Relaxed structures: Ni5Al2In

In Ni5Al2In, every Ni atom was replaced by Co or Ru. Each began in the structure of Ni5Al2In, and the atoms and the lattice relaxed within its symmetry.

Co5Al2In (Cmmm), spin-polarized, relaxed in PBEsol (VASP):
{"group": "Cmmm", "cell": {"a": 5.842, "b": 8.186, "c": 4.017}, "sites": [["Al", "4j", 0, 0.2445, 0.5], ["Co", "2a", 0, 0, 0], ["Co", "4e", 0.25, 0.25, 0], ["Co", "4h", 0.2309, 0, 0.5], ["In", "2b", 0, 0.5, 0]]}

Ru5Al2In (Cmmm), spin-polarized, relaxed in PBEsol (VASP):
{"group": "Cmmm", "cell": {"a": 6.122, "b": 8.625, "c": 4.3}, "sites": [["Al", "4j", 0, 0.2473, 0.5], ["In", "2b", 0, 0.5, 0], ["Ru", "2a", 0, 0, 0], ["Ru", "4e", 0.25, 0.25, 0], ["Ru", "4h", 0.2403, 0, 0.5]]}

Ru5Al2In (Cmmm), held on the lattice of Ni5Al2In, relaxed in r2SCAN (VASP):
{"group": "Cmmm", "cell": {"a": 6.917, "b": 7.598, "c": 3.734}, "sites": [["Al", "4j", 0, 0.244, 0.5], ["In", "2b", 0, 0.5, 0], ["Ru", "2a", 0, 0, 0], ["Ru", "4e", 0.25, 0.25, 0], ["Ru", "4h", 0.2428, 0, 0.5]]}

Ru5Al2In (Cmmm), held on the lattice of Ni5Al2In, relaxed in PBEsol (VASP):
{"group": "Cmmm", "cell": {"a": 6.911, "b": 7.577, "c": 3.719}, "sites": [["Al", "4j", 0, 0.244, 0.5], ["In", "2b", 0, 0.5, 0], ["Ru", "2a", 0, 0, 0], ["Ru", "4e", 0.25, 0.25, 0], ["Ru", "4h", 0.2426, 0, 0.5]]}
